Relaxed structures: Sc5AlIn2N8

Biaxial strain was applied to Sc5AlIn2N8 in the (001) plane. Positive strain is tensile. Indices refer to the conventional cell of the ordered crystal (P2). The atoms and the rest of the lattice relaxed, so that the only stress is the imposed one.

Sc5AlIn2N8 (P2), -0.75% biaxial strain in the (001) plane, relaxed in PBEsol (VASP):
{"group": "P2", "cell": {"a": 5.449, "b": 6.258, "c": 5.506, "beta": 109.23}, "sites": [["Al", "1c", 0.5, 0.4966, 0], ["In", "1b", 0, 0.4958, 0.5], ["In", "1d", 0.5, 0.7536, 0.5], ["N", "2e", 0.24, 0.0096, 0.2472], ["N", "2e", 0.2543, 0.7445, 0.7652], ["N", "2e", 0.2613, 0.2485, 0.7575], ["N", "2e", 0.2651, 0.497, 0.2266], ["Sc", "1a", 0, 0.2515, 0], ["Sc", "1a", 0, 0.7469, 0], ["Sc", "1b", 0, 0.0002, 0.5], ["Sc", "1c", 0.5, 0.0005, 0], ["Sc", "1d", 0.5, 0.2559, 0.5]]}

Sc5AlIn2N8 (P2), -1.5% biaxial strain in the (001) plane, relaxed in PBEsol (VASP):
{"group": "P2", "cell": {"a": 5.408, "b": 6.21, "c": 5.52, "beta": 109.04}, "sites": [["Al", "1c", 0.5, 0.4966, 0], ["In", "1b", 0, 0.4956, 0.5], ["In", "1d", 0.5, 0.7539, 0.5], ["N", "2e", 0.24, 0.0096, 0.2473], ["N", "2e", 0.2544, 0.7443, 0.7654], ["N", "2e", 0.2614, 0.2485, 0.7577], ["N", "2e", 0.2651, 0.4971, 0.2267], ["Sc", "1a", 0, 0.2517, 0], ["Sc", "1a", 0, 0.747, 0], ["Sc", "1b", 0, 0.9996, 0.5], ["Sc", "1c", 0.5, 0.0006, 0], ["Sc", "1d", 0.5, 0.2559, 0.5]]}

Sc5AlIn2N8 (P2), -2.25% biaxial strain in the (001) plane, relaxed in PBEsol (VASP):
{"group": "P2", "cell": {"a": 5.367, "b": 6.163, "c": 5.533, "beta": 108.85}, "sites": [["Al", "1c", 0.5, 0.4966, 0], ["In", "1b", 0, 0.4953, 0.5], ["In", "1d", 0.5, 0.7542, 0.5], ["N", "2e", 0.2401, 0.0097, 0.2474], ["N", "2e", 0.2544, 0.7442, 0.7655], ["N", "2e", 0.2615, 0.2485, 0.7579], ["N", "2e", 0.2651, 0.4972, 0.2268], ["Sc", "1a", 0, 0.2519, 0], ["Sc", "1a", 0, 0.7471, 0], ["Sc", "1b", 0, 0.9991, 0.5], ["Sc", "1c", 0.5, 0.0006, 0], ["Sc", "1d", 0.5, 0.2559, 0.5]]}

Sc5AlIn2N8 (P2), -2.25% biaxial strain in the (001) plane, other dimensions held, relaxed in PBEsol (VASP):
{"group": "P2", "cell": {"a": 5.367, "b": 6.163, "c": 5.48, "beta": 109.02}, "sites": [["Al", "1c", 0.5, 0.4963, 0], ["In", "1b", 0, 0.4953, 0.5], ["In", "1d", 0.5, 0.7542, 0.5], ["N", "2e", 0.24, 0.0097, 0.2472], ["N", "2e", 0.2546, 0.7441, 0.7655], ["N", "2e", 0.2617, 0.2486, 0.7581], ["N", "2e", 0.2651, 0.4972, 0.2269], ["Sc", "1a", 0, 0.252, 0], ["Sc", "1a", 0, 0.7472, 0], ["Sc", "1b", 0, 0.9994, 0.5], ["Sc", "1c", 0.5, 0.0003, 0], ["Sc", "1d", 0.5, 0.256, 0.5]]}
